Relaxed structures: Sc2S2BrI

One point defect at a time was put into a sheet of Sc2S2BrI: Sc vacancy (next to 2 I and 4 S); I vacancy. The perfect cell has 36 atoms. Its lattice was held, and the atoms relaxed.

A sheet of Sc2S2BrI, relaxed in r2SCAN:
36
Lattice="10.1723 0 0 -5.0861 11.5386 0 0 0 19.0616" pbc="T T F"
Br 0 1.923 6.503
Br 5.086 1.923 6.503
Br 0 5.769 6.503
Br 5.086 5.769 6.503
Br 0 9.615 6.503
Br 5.086 9.615 6.503
Sc 0 0 8.364
Sc 5.086 0 8.364
Sc 0 3.846 8.364
Sc 5.086 3.846 8.364
Sc 0 7.692 8.364
Sc 5.086 7.692 8.364
S 2.543 0 8.712
S 7.629 0 8.712
S 2.543 3.846 8.712
S 7.629 3.846 8.712
S -2.543 7.692 8.712
S 2.543 7.692 8.712
S 0 1.923 10.094
S 5.086 1.923 10.094
S 0 5.769 10.094
S 5.086 5.769 10.094
S 0 9.615 10.094
S 5.086 9.615 10.094
Sc 2.543 1.923 10.425
Sc 7.629 1.923 10.425
Sc -2.543 5.769 10.425
Sc 2.543 5.769 10.425
Sc -2.543 9.615 10.425
Sc 2.543 9.615 10.425
I 2.543 0 12.562
I 7.629 0 12.562
I 2.543 3.846 12.562
I 7.629 3.846 12.562
I -2.543 7.692 12.562
I 2.543 7.692 12.562

A sheet of Sc2S2BrI, relaxed in PBEsol:
36
Lattice="10.0923 0 0 -5.0461 11.3565 0 0 0 19.0616" pbc="T T F"
Br 0 1.893 6.538
Br 5.046 1.893 6.538
Br 0 5.678 6.538
Br 5.046 5.678 6.538
Br 0 9.464 6.538
Br 5.046 9.464 6.538
Sc 0 0 8.394
Sc 5.046 0 8.394
Sc 0 3.786 8.394
Sc 5.046 3.786 8.394
Sc 0 7.571 8.394
Sc 5.046 7.571 8.394
S 2.523 0 8.689
S 7.569 0 8.689
S 2.523 3.786 8.689
S 7.569 3.786 8.689
S -2.523 7.571 8.689
S 2.523 7.571 8.689
S 0 1.893 10.121
S 5.046 1.893 10.121
S 0 5.678 10.121
S 5.046 5.678 10.121
S 0 9.464 10.121
S 5.046 9.464 10.121
Sc 2.523 1.893 10.396
Sc 7.569 1.893 10.396
Sc -2.523 5.678 10.396
Sc 2.523 5.678 10.396
Sc -2.523 9.464 10.396
Sc 2.523 9.464 10.396
I 2.523 0 12.522
I 7.569 0 12.522
I 2.523 3.786 12.522
I 7.569 3.786 12.522
I -2.523 7.571 12.522
I 2.523 7.571 12.522

A sheet of Sc2S2BrI, relaxed in r2SCAN+D3(BJ):
36
Lattice="10.1286 0 0 -5.0643 11.4774 0 0 0 19.0616" pbc="T T F"
Br 0 1.913 6.504
Br 5.064 1.913 6.504
Br 0 5.739 6.504
Br 5.064 5.739 6.504
Br 0 9.565 6.504
Br 5.064 9.565 6.504
Sc 0 0 8.365
Sc 5.064 0 8.365
Sc 0 3.826 8.365
Sc 5.064 3.826 8.365
Sc 0 7.652 8.365
Sc 5.064 7.652 8.365
S 2.532 0 8.707
S 7.596 0 8.707
S 2.532 3.826 8.707
S 7.596 3.826 8.707
S -2.532 7.652 8.707
S 2.532 7.652 8.707
S 0 1.913 10.1
S 5.064 1.913 10.1
S 0 5.739 10.1
S 5.064 5.739 10.1
S 0 9.565 10.1
S 5.064 9.565 10.1
Sc 2.532 1.913 10.424
Sc 7.596 1.913 10.424
Sc -2.532 5.739 10.424
Sc 2.532 5.739 10.424
Sc -2.532 9.565 10.424
Sc 2.532 9.565 10.424
I 2.532 0 12.561
I 7.596 0 12.561
I 2.532 3.826 12.561
I 7.596 3.826 12.561
I -2.532 7.652 12.561
I 2.532 7.652 12.561

A neutral Sc vacancy (next to 2 I and 4 S) in a sheet of Sc2S2BrI, 36-atom cell, spin-polarized, relaxed in r2SCAN:
35
Lattice="10.1723 0 0 -5.0861 11.5386 0 0 0 19.0616" pbc="T T F"
Br 0.024 1.976 6.496
Br 5.063 1.976 6.497
Br -0.04 5.815 6.487
Br 5.127 5.814 6.487
Br -0.028 9.701 6.489
Br 5.115 9.701 6.488
Sc -0.015 7.76 8.272
Sc 5.102 7.759 8.272
Sc 0.041 0.112 8.403
Sc 5.046 0.112 8.404
Sc 0.059 3.851 8.389
Sc 5.029 3.851 8.39
S 2.543 7.811 8.574
S 7.63 0.013 8.687
S 2.543 0.053 8.747
S 2.543 3.941 8.699
S 7.63 3.924 8.678
S -2.543 7.733 8.66
S -0.03 1.981 10.089
S 5.117 1.981 10.091
S 0.006 5.855 10.08
Sc 2.543 5.912 10.149
S 5.081 5.855 10.08
S -0.002 9.638 10.085
S 5.089 9.638 10.085
Sc 7.629 1.965 10.336
Sc -2.543 5.791 10.348
Sc -2.543 9.676 10.273
Sc 2.544 9.679 10.392
I 7.63 0.014 12.545
I 7.63 3.956 12.534
I 2.543 7.547 12.492
I -2.542 7.864 12.601
I -2.546 11.119 12.957
I 2.534 2.32 13.066

A neutral Sc vacancy (next to 2 I and 4 S) in a sheet of Sc2S2BrI, 36-atom cell, spin-polarized, relaxed in PBEsol:
35
Lattice="10.0923 0 0 -5.0461 11.3565 0 0 0 19.0616" pbc="T T F"
Br 0.031 1.948 6.535
Br 5.018 1.948 6.538
Br -0.025 5.717 6.521
Br 5.073 5.715 6.522
Br -0.012 9.556 6.525
Br 5.061 9.555 6.524
Sc -0.009 7.639 8.299
Sc 5.058 7.638 8.298
Sc 0.046 0.111 8.436
Sc 5.003 0.112 8.439
Sc 0.058 3.795 8.422
Sc 4.991 3.794 8.425
S 7.571 3.866 8.646
S -2.522 7.603 8.619
S 2.524 7.686 8.557
S 7.571 0.019 8.664
S 2.524 3.848 8.727
S 2.524 0.081 8.758
S -0.029 1.956 10.12
S 5.074 1.956 10.125
S 0.008 5.772 10.108
Sc 2.524 5.821 10.146
S 5.041 5.773 10.108
S -0.002 9.481 10.11
S 5.051 9.48 10.108
Sc -2.522 9.519 10.235
Sc 7.568 1.943 10.309
Sc -2.522 5.702 10.309
Sc 2.525 9.533 10.361
I 7.572 0.029 12.502
I 7.571 3.906 12.492
I 2.524 7.459 12.454
I -2.519 7.72 12.566
I 2.49 2.259 12.93
I -2.532 10.868 12.877

A neutral Sc vacancy (next to 2 I and 4 S) in a sheet of Sc2S2BrI, 36-atom cell, spin-polarized, relaxed in r2SCAN+D3(BJ):
35
Lattice="10.1286 0 0 -5.0643 11.4774 0 0 0 19.0616" pbc="T T F"
Br 0.007 1.962 6.499
Br 5.057 1.962 6.499
Br -0.043 5.776 6.494
Br 5.108 5.776 6.494
Br -0.023 9.642 6.493
Br 5.087 9.642 6.493
Sc -0.013 7.711 8.28
Sc 5.078 7.711 8.28
Sc 0.036 0.107 8.404
Sc 5.028 0.107 8.404
Sc 0.055 3.825 8.396
Sc 5.01 3.825 8.396
S 2.532 7.757 8.581
S 7.596 0.006 8.691
S 2.532 0.061 8.731
S 2.532 3.903 8.698
S 7.596 3.901 8.686
S -2.532 7.686 8.658
S -0.025 1.962 10.1
S 5.09 1.962 10.1
S 0.006 5.817 10.095
S 5.059 5.817 10.095
S -0.002 9.583 10.092
S 5.067 9.584 10.092
Sc 2.532 5.861 10.16
Sc 7.597 1.95 10.346
Sc -2.532 9.632 10.262
Sc -2.532 5.763 10.36
Sc 2.532 9.617 10.4
I 7.597 3.936 12.543
I 2.532 7.491 12.5
I 7.596 0.006 12.552
I -2.532 7.855 12.601
I 2.533 2.395 12.947
I -2.532 11.13 12.898

A neutral I vacancy in a sheet of Sc2S2BrI, 36-atom cell, relaxed in r2SCAN:
35
Lattice="10.1723 0 0 -5.0861 11.5386 0 0 0 19.0616" pbc="T T F"
Br -0.008 1.921 6.546
Br 5.094 1.921 6.546
Br 0 5.769 6.515
Br 5.086 5.769 6.515
Br 0.008 9.617 6.546
Br 5.078 9.617 6.546
Sc 5.1 0 8.402
Sc 10.158 0 8.402
Sc -0.025 3.869 8.4
Sc 5.111 3.869 8.4
Sc 0.025 7.67 8.4
Sc 5.061 7.67 8.4
S 2.543 3.955 8.581
S -2.543 7.584 8.581
S 7.629 0 8.731
S 7.629 3.854 8.705
S 2.543 7.685 8.705
S 2.543 0 8.756
S 0.02 1.915 10.151
S 5.066 1.915 10.151
Sc 2.543 2.108 10.177
S 0 5.769 10.188
S 5.086 5.769 10.188
Sc -2.543 9.43 10.177
S -0.02 9.623 10.151
S 5.106 9.623 10.151
Sc 7.629 1.94 10.428
Sc 2.543 5.788 10.388
Sc 7.629 5.75 10.388
Sc 2.543 9.599 10.428
I 2.543 3.662 12.511
I -2.543 7.877 12.511
I 7.629 0 12.569
I 7.629 3.889 12.569
I 2.543 7.65 12.569

A neutral I vacancy in a sheet of Sc2S2BrI, 36-atom cell, relaxed in PBEsol:
35
Lattice="10.0923 0 0 -5.0461 11.3565 0 0 0 19.0616" pbc="T T F"
Br -0.01 1.89 6.583
Br 5.056 1.89 6.583
Br 0 5.678 6.551
Br 5.046 5.678 6.551
Br 0.01 9.467 6.583
Br 5.036 9.467 6.583
Sc 5.057 0 8.441
Sc 10.082 0 8.441
Sc -0.023 3.806 8.429
Sc 5.069 3.806 8.429
Sc 0.023 7.55 8.429
Sc 5.023 7.55 8.429
S 2.523 3.892 8.556
S -2.523 7.465 8.556
S 2.523 0 8.722
S 7.569 0 8.703
S 7.569 3.787 8.675
S 2.523 7.569 8.675
S 0.022 1.893 10.185
S 5.024 1.893 10.185
Sc 2.523 2.07 10.154
S 0 5.678 10.207
S 5.046 5.678 10.207
Sc -2.523 9.287 10.154
S -0.022 9.464 10.185
S 5.068 9.464 10.185
Sc 7.569 1.903 10.393
Sc 2.523 5.7 10.357
Sc 7.569 5.657 10.357
Sc 2.523 9.454 10.393
I 7.569 0 12.525
I 2.523 3.627 12.462
I 7.569 3.824 12.521
I 2.523 7.533 12.521
I -2.523 7.73 12.462

A neutral I vacancy in a sheet of Sc2S2BrI, 36-atom cell, relaxed in r2SCAN+D3(BJ):
35
Lattice="10.1286 0 0 -5.0643 11.4774 0 0 0 19.0616" pbc="T T F"
Br -0.012 1.914 6.545
Br 5.076 1.914 6.545
Br 0 5.739 6.517
Br 5.064 5.739 6.517
Br 0.012 9.564 6.545
Br 5.052 9.564 6.545
Sc 5.079 0 8.399
Sc 10.113 0 8.399
Sc -0.024 3.848 8.403
Sc 5.089 3.848 8.403
Sc 0.024 7.629 8.403
Sc 5.04 7.629 8.403
S 2.532 3.932 8.578
S -2.532 7.545 8.578
S 2.532 0 8.737
S 7.596 0 8.724
S 7.596 3.834 8.702
S 2.532 7.643 8.702
S 0.02 1.902 10.157
S 5.045 1.902 10.157
Sc 2.532 2.09 10.176
S 0 5.739 10.195
S 5.064 5.739 10.195
Sc -2.532 9.387 10.176
S -0.02 9.575 10.157
S 5.084 9.575 10.157
Sc 7.596 1.929 10.427
Sc 7.596 5.723 10.389
Sc 2.532 5.754 10.389
Sc 2.532 9.548 10.427
I 2.532 3.635 12.51
I -2.532 7.843 12.51
I 7.596 0 12.568
I 7.596 3.871 12.567
I 2.532 7.607 12.567
